Relaxed structures: MgSc2CSb

In MgSc2CSb, every Sb atom was replaced by As or Sn. Each began in the structure of MgSc2CSb, and the atoms and the lattice relaxed within its symmetry.

MgSc2CSb (P4/mmm), relaxed in BEEF-vdW (VASP):
{"group": "P4/mmm", "cell": {"a": 4.572, "c": 4.362}, "sites": [["C", "1b", 0, 0, 0.5], ["Mg", "1a", 0, 0, 0], ["Sb", "1c", 0.5, 0.5, 0], ["Sc", "2e", 0, 0.5, 0.5]]}

MgSc2CSb (P4/mmm), relaxed in optB86b-vdW (VASP):
{"group": "P4/mmm", "cell": {"a": 4.545, "c": 4.33}, "sites": [["C", "1b", 0, 0, 0.5], ["Mg", "1a", 0, 0, 0], ["Sb", "1c", 0.5, 0.5, 0], ["Sc", "2e", 0, 0.5, 0.5]]}

MgSc2CSb (P4/mmm), relaxed in HSE06 (our DFT code):
{"group": "P4/mmm", "cell": {"a": 4.54, "c": 4.348}, "sites": [["C", "1b", 0, 0, 0.5], ["Mg", "1a", 0, 0, 0], ["Sb", "1c", 0.5, 0.5, 0], ["Sc", "2e", 0, 0.5, 0.5]]}

MgSc2CAs (P4/mmm), unstable to distortion according to a learned potential, relaxed in PBEsol (our DFT code):
{"group": "P4/mmm", "cell": {"a": 4.443, "c": 4.181}, "sites": [["As", "1c", 0.5, 0.5, 0], ["C", "1b", 0, 0, 0.5], ["Mg", "1a", 0, 0, 0], ["Sc", "2e", 0, 0.5, 0.5]]}

MgSc2CAs (P4/mmm), unstable to distortion according to a learned potential, relaxed in optB86b-vdW (VASP):
{"group": "P4/mmm", "cell": {"a": 4.471, "c": 4.195}, "sites": [["As", "1c", 0.5, 0.5, 0], ["C", "1b", 0, 0, 0.5], ["Mg", "1a", 0, 0, 0], ["Sc", "2e", 0, 0.5, 0.5]]}

MgSc2CAs (P4/mmm), unstable to distortion according to a learned potential, relaxed in HSE06 (our DFT code):
{"group": "P4/mmm", "cell": {"a": 4.467, "c": 4.201}, "sites": [["As", "1c", 0.5, 0.5, 0], ["C", "1b", 0, 0, 0.5], ["Mg", "1a", 0, 0, 0], ["Sc", "2e", 0, 0.5, 0.5]]}

MgSc2CSn (P4/mmm), relaxed in optB86b-vdW (VASP):
{"group": "P4/mmm", "cell": {"a": 4.533, "c": 4.358}, "sites": [["C", "1b", 0, 0, 0.5], ["Mg", "1a", 0, 0, 0], ["Sc", "2e", 0, 0.5, 0.5], ["Sn", "1c", 0.5, 0.5, 0]]}

MgSc2CSn (P4/mmm), relaxed in HSE06 (our DFT code):
{"group": "P4/mmm", "cell": {"a": 4.539, "c": 4.373}, "sites": [["C", "1b", 0, 0, 0.5], ["Mg", "1a", 0, 0, 0], ["Sc", "2e", 0, 0.5, 0.5], ["Sn", "1c", 0.5, 0.5, 0]]}

MgSc2CAs (P4/mmm), held on the lattice of MgSc2CSb, relaxed in r2SCAN (our DFT code):
{"group": "P4/mmm", "cell": {"a": 4.554, "c": 4.345}, "sites": [["As", "1c", 0.5, 0.5, 0], ["C", "1b", 0, 0, 0.5], ["Mg", "1a", 0, 0, 0], ["Sc", "2e", 0, 0.5, 0.5]]}

MgSc2CAs (P4/mmm), held on the lattice of MgSc2CSb, relaxed in PBEsol (our DFT code):
{"group": "P4/mmm", "cell": {"a": 4.516, "c": 4.316}, "sites": [["As", "1c", 0.5, 0.5, 0], ["C", "1b", 0, 0, 0.5], ["Mg", "1a", 0, 0, 0], ["Sc", "2e", 0, 0.5, 0.5]]}

MgSc2CAs (P4/mmm), held on the lattice of MgSc2CSb, relaxed in optB86b-vdW (VASP):
{"group": "P4/mmm", "cell": {"a": 4.545, "c": 4.33}, "sites": [["As", "1c", 0.5, 0.5, 0], ["C", "1b", 0, 0, 0.5], ["Mg", "1a", 0, 0, 0], ["Sc", "2e", 0, 0.5, 0.5]]}

MgSc2CAs (P4/mmm), held on the lattice of MgSc2CSb, relaxed in HSE06 (our DFT code):
{"group": "P4/mmm", "cell": {"a": 4.54, "c": 4.348}, "sites": [["As", "1c", 0.5, 0.5, 0], ["C", "1b", 0, 0, 0.5], ["Mg", "1a", 0, 0, 0], ["Sc", "2e", 0, 0.5, 0.5]]}
